Crystal record: Ti2TaB6 (P6/mmm)

The starting structure is a calculated one from the Alexandria database (agm005597189).

How was it computed?
r2SCAN: meta-GGA DFT (our DFT code), gave the structure
PBEsol: plane-wave DFT (our DFT code), relaxed for itself
RPA@r2SCAN: random-phase approximation (VASP), at the r2SCAN geometry

Computing times, on virtual CPUs of a shared AMD EPYC server
Method | k-points | One run
r2SCAN (our DFT code) | 7×7×9 | 17 s on 1 CPU
PBEsol (our DFT code) | 7×7×9 | 14 s on 1 CPU
r2SCAN-L (VASP) | 7×7×9 | not given
MS2 (GPAW) | 7×7×9 | not given
HSE06 (our DFT code) | 7×7×9 | 29 s on 4 CPUs
RPA@r2SCAN (VASP) | n/a | not given
PBEsol+DMFT (w2dynamics) | 18×12×12 | not given
One run is the wall time to compute the 9-atom cell from scratch, at fixed geometry with those k-points, plus any analysis of its bands, orbitals and charges, which differs between methods. The RPA's time for a cell covers about twenty starts of its program, on the primitive cell and several k-meshes, which count as one run. DMFT's k-points and times are for primitive cells, which can have fewer atoms, and one run covers its bands and all the iterations of its loop.

The RPA's numerical error is about 5 meV per atom in a crystal with a clear gap and 15 in one without, or at times three times that, so it doesn't resolve smaller differences. The resistivity is only the part that phonons cause in a perfect, ordered crystal, by the Boltzmann equation with harmonic phonons and no thermal expansion. In tests, half of 74 compounds measured 1.1 to 2 times r2SCAN's value, or 1.2 to 2.1 times PBEsol's, in part from their defects. A quarter measured more, carbides often several times as much, and a few about a third less than was computed. Spin-orbit coupling is left out, and can matter with Ta: in tests with Ta, W, Re, Ir and Pt, leaving it out put the resistivity 4 to 36% low. The mean over directions is the inverse of the mean conductivity, and is near a polycrystal's value.

Where are the atoms?
Hexagonal, P6/mmm (No. 191), with a = 5.281 Å, c = 3.246 Å
B 6k (0, 0.3356, 1/2)
Ti 2c (1/3, 2/3, 0)
Ta 1a (0, 0, 0)

What does the calculation predict?
Formation energy (eV/atom): r2SCAN gives −1.009, PBEsol gives −1.025, RPA@r2SCAN gives −0.958
Volume per atom (Å³): r2SCAN gives 8.71, PBEsol gives 8.59
Resistivity from phonons at 300 K (mean over directions), in μΩ cm: r2SCAN gives 5.31, PBEsol gives 4.86
Bulk modulus (GPa): PBEsol gives 285

It has no band gap in r2SCAN, and the states at the Fermi level are mainly Ti d and Ta d. It has none in HSE06 either. Dynamical mean-field theory (PBEsol+DMFT in w2dynamics; U = 3.7 eV and J = 0.57 eV on Ti d) describes the paramagnet at 600 K. Such results depend on U and J. The paramagnet is a Fermi liquid. It has a mass enhancement of 1.1 and no large unscreened d moment.

What is known of its stability?
At 0 K, r2SCAN finds no imaginary vibration in a supercell of 144 atoms.